Relaxed structures: Cu2GeS3

The amount of Na in Cu2GeS3 was varied, by putting it in place of one Cu atom in cells of 30 and 12 atoms. In each cell the atoms and the lattice relaxed.

Na substituting for Cu in Cu2GeS3 (Imm2), 10% Na, relaxed in r2SCAN:
30
Lattice="5.654 5.6013 2.6655 5.6546 -5.6117 2.6861 7.5364 0.0094 -5.3458" pbc="T T T"
S 9.451 0.024 -4.055
Cu 9.471 -1.872 -2.737
Cu 9.438 1.884 -2.688
Cu 13.196 -1.871 -2.613
S 7.523 -1.608 -1.591
S 11.281 -1.907 -1.379
S 15.109 -1.898 -1.387
S 11.302 1.86 -1.359
S 15.018 1.86 -1.378
S 7.585 1.968 -1.351
Ge 11.285 -0.035 -0.2
Ge 15.065 -0.024 -0.207
Ge 7.544 0.081 -0.208
Ge 3.823 -0.013 -0.105
Cu 11.39 -3.759 -0.026
Na 7.559 -3.624 -0.011
Cu 11.204 3.714 -0.022
Cu 7.536 3.747 0.072
S 13.178 -0.174 1.153
S 5.694 -0.047 1.316
S 9.419 -0.018 1.267
S 16.897 -0.031 1.304
S 5.659 3.738 1.347
S 9.408 3.714 1.359
S 5.455 -3.769 1.469
S 9.657 -3.753 1.471
Cu 5.621 1.842 2.645
Cu 9.463 -1.838 2.702
Cu 9.36 1.818 2.663
Ge 11.275 -0.03 5.262

Na substituting for Cu in Cu2GeS3 (Imm2), 10% Na, relaxed in PBEsol:
30
Lattice="5.6592 5.5651 2.6317 5.6577 -5.5743 2.654 7.5416 0.0116 -5.2793" pbc="T T T"
S 9.465 0.028 -3.985
Cu 9.482 -1.856 -2.699
Cu 13.21 -1.859 -2.576
Cu 9.45 1.871 -2.649
S 7.529 -1.603 -1.609
S 11.294 -1.913 -1.383
S 15.12 -1.907 -1.387
S 11.311 1.872 -1.362
S 15.019 1.875 -1.382
S 7.597 1.978 -1.357
Ge 11.291 -0.033 -0.19
Ge 15.074 -0.018 -0.2
Ge 7.549 0.083 -0.202
Ge 3.833 -0.014 -0.097
Cu 11.414 -3.731 -0.029
Na 7.566 -3.581 0.018
Cu 11.211 3.689 -0.013
Cu 7.539 3.725 0.073
S 13.185 -0.174 1.158
S 5.702 -0.051 1.327
S 9.421 -0.02 1.276
S 16.904 -0.032 1.314
S 5.663 3.692 1.309
S 9.41 3.667 1.321
S 5.429 -3.729 1.44
S 9.698 -3.706 1.444
Cu 5.621 1.831 2.614
Cu 9.349 1.806 2.63
Cu 9.467 -1.824 2.677
Ge 11.279 -0.033 5.211

Na substituting for Cu in Cu2GeS3 (Imm2), 10% Na, relaxed in r2SCAN+D3(BJ):
30
Lattice="5.6133 5.5707 2.6511 5.6137 -5.5814 2.6727 7.4812 0.01 -5.3163" pbc="T T T"
S 9.383 0.023 -4.028
Cu 9.404 -1.865 -2.722
Cu 9.367 1.872 -2.672
Cu 13.103 -1.858 -2.601
S 7.467 -1.599 -1.584
S 11.201 -1.901 -1.37
S 15 -1.891 -1.376
S 11.22 1.851 -1.351
S 14.909 1.851 -1.37
S 7.527 1.963 -1.342
Ge 11.203 -0.035 -0.196
Ge 14.957 -0.023 -0.203
Ge 7.488 0.083 -0.205
Ge 3.793 -0.014 -0.105
Cu 11.306 -3.741 -0.026
Na 7.507 -3.595 -0.013
Cu 11.118 3.691 -0.022
Cu 7.48 3.737 0.069
S 13.082 -0.164 1.157
S 5.654 -0.049 1.312
S 9.35 -0.018 1.263
S 16.775 -0.032 1.302
S 5.617 3.712 1.341
S 9.338 3.689 1.354
S 5.424 -3.748 1.459
S 9.583 -3.73 1.462
Cu 5.579 1.829 2.628
Cu 9.296 1.804 2.65
Cu 9.394 -1.823 2.684
Ge 11.196 -0.033 5.236

Na substituting for Cu in Cu2GeS3 (Imm2), 10% Na, relaxed in HSE06:
30
Lattice="5.6103 5.6426 2.7162 5.6108 -5.6502 2.7314 7.4783 0.0067 -5.4422" pbc="T T T"
S 9.371 0.017 -4.165
Cu 9.397 -1.889 -2.789
Cu 13.1 -1.881 -2.662
Cu 9.354 1.892 -2.73
S 7.462 -1.591 -1.583
S 11.192 -1.905 -1.379
S 14.999 -1.89 -1.382
S 11.215 1.842 -1.352
S 14.916 1.839 -1.368
S 7.511 1.974 -1.334
Ge 11.197 -0.043 -0.224
Ge 14.955 -0.032 -0.222
Ge 7.484 0.095 -0.222
Na 7.496 -3.66 -0.065
Ge 3.785 -0.012 -0.12
Cu 11.276 -3.79 -0.014
Cu 11.109 3.743 -0.023
Cu 7.48 3.789 0.08
S 13.075 -0.17 1.138
S 9.349 -0.014 1.235
S 5.659 -0.041 1.286
S 16.768 -0.032 1.284
S 5.613 3.788 1.41
S 9.338 3.766 1.426
S 5.458 -3.812 1.516
S 9.535 -3.799 1.511
Cu 9.393 -1.846 2.741
Cu 5.584 1.848 2.698
Cu 9.318 1.824 2.726
Ge 11.194 -0.028 5.342

Na substituting for Cu in Cu2GeS3 (Imm2), 25% Na, relaxed in r2SCAN:
12
Lattice="1.8587 -5.7365 2.7469 -1.9165 -5.737 -2.7064 3.7756 0.0388 -5.4536" pbc="T T T"
S 1.846 -7.288 -4.348
S 1.999 -3.724 -3.96
Ge 1.867 -5.635 -2.931
Na 1.809 -9.412 -2.848
Cu 1.784 -1.888 -2.661
S 3.68 -5.948 -1.514
S 0.025 -5.772 -1.397
S 0.006 -1.987 -1.307
S -0.172 -9.64 -1.143
Cu 0.06 -7.662 0.043
Cu 0.007 -3.911 0.023
Ge 1.844 -5.826 2.632

Na substituting for Cu in Cu2GeS3 (Imm2), 25% Na, relaxed in PBEsol:
12
Lattice="1.8516 -5.7076 2.7121 -1.9223 -5.712 -2.6715 3.7772 0.0432 -5.3859" pbc="T T T"
S 1.844 -7.243 -4.335
S 2.005 -3.682 -3.932
Ge 1.86 -5.598 -2.892
Na 1.785 -9.35 -2.82
Cu 1.785 -1.885 -2.619
S 3.667 -5.931 -1.476
S 0.028 -5.75 -1.345
S 0.007 -2.006 -1.303
S -0.2 -9.577 -1.126
Cu 0.059 -7.627 0.047
Cu 0.006 -3.898 0.022
Ge 1.838 -5.803 2.615

Na substituting for Cu in Cu2GeS3 (Imm2), 25% Na, relaxed in r2SCAN+D3(BJ):
12
Lattice="1.8275 -5.7073 2.7331 -1.9078 -5.7116 -2.685 3.7465 0.0499 -5.4258" pbc="T T T"
S 1.828 -7.242 -4.331
S 1.958 -3.693 -3.951
Ge 1.838 -5.596 -2.918
Na 1.75 -9.343 -2.842
Cu 1.763 -1.87 -2.654
S 3.634 -5.899 -1.493
S 0.023 -5.751 -1.377
S 0.013 -1.989 -1.283
S -0.184 -9.602 -1.123
Cu 0.063 -7.632 0.042
Cu -0.002 -3.902 0.031
Ge 1.818 -5.804 2.632

Na substituting for Cu in Cu2GeS3 (Imm2), 25% Na, relaxed in HSE06:
12
Lattice="1.8512 -5.7735 2.7982 -1.8915 -5.7709 -2.7624 3.7389 0.0309 -5.5579" pbc="T T T"
Cu 3.742 -3.913 -5.512
S 1.835 -7.318 -4.403
S 1.964 -3.759 -4.003
Ge 1.853 -5.671 -2.997
Na 1.827 -9.471 -2.922
Cu 1.755 -1.882 -2.723
S 3.663 -5.967 -1.573
S 0.019 -5.816 -1.488
S 0.007 -1.981 -1.292
S -0.125 -9.737 -1.167
Cu 0.075 -7.734 0.047
Ge 1.841 -5.869 2.662
